Crystal record: Sr2PdAg (P21/m)

The starting structure is a calculated one from the Alexandria database (agm003626473).

Method
Structure relaxed by r2SCAN in the program VASP. Relaxed separately: PBEsol (VASP) and the machine-learned potential MACE-MPA-0.

Computing times, on virtual CPUs of a shared Intel Xeon server
Method | k-points | One run
r2SCAN (VASP) | 7×8×5 | not given
r2SCAN (GPAW) | 7×8×5 | 9 min on 8 CPUs
PBEsol (VASP) | 7×8×5 | not given
revTPSS (VASP) | 7×8×5 | not given
MACE-MPA-0 | n/a | under 1 s on 1 CPU
One run is the wall time to compute the 8-atom cell from scratch, at fixed geometry with those k-points, plus any analysis of its bands, orbitals and charges, which differs between methods.

The density of states is a broadened average over interpolated bands, and can be 20% or more from the value at the Fermi level itself.

Structure
The crystal is monoclinic (P21/m). Its primitive cell in fractional coordinates:
a, b, c = 6.257, 4.63, 8.65 Å; α, β, γ = 90°, 110.4°, 90°
Sr 0.217 0.75 0.4356
Sr 0.783 0.25 0.5644
Sr 0.2275 0.75 0.9254
Sr 0.7725 0.25 0.0746
Pd 0.6355 0.75 0.2848
Pd 0.3645 0.25 0.7152
Ag 0.6443 0.75 0.7842
Ag 0.3557 0.25 0.2158

Stability
At 0 K, MACE-MPA-0 finds no imaginary vibration in a supercell of 64 atoms.

Properties
Formation energy (eV/atom): r2SCAN gives −0.466, PBEsol gives −0.417, MACE-MPA-0 gives −0.481
Volume per atom (Å³): r2SCAN gives 29.36, PBEsol gives 28.14, MACE-MPA-0 gives 30.12
Bulk modulus (GPa): MACE-MPA-0 gives 31
Density of states at E_F (states/eV per atom): r2SCAN gives 0.47, PBEsol gives 0.50

It has no band gap in r2SCAN.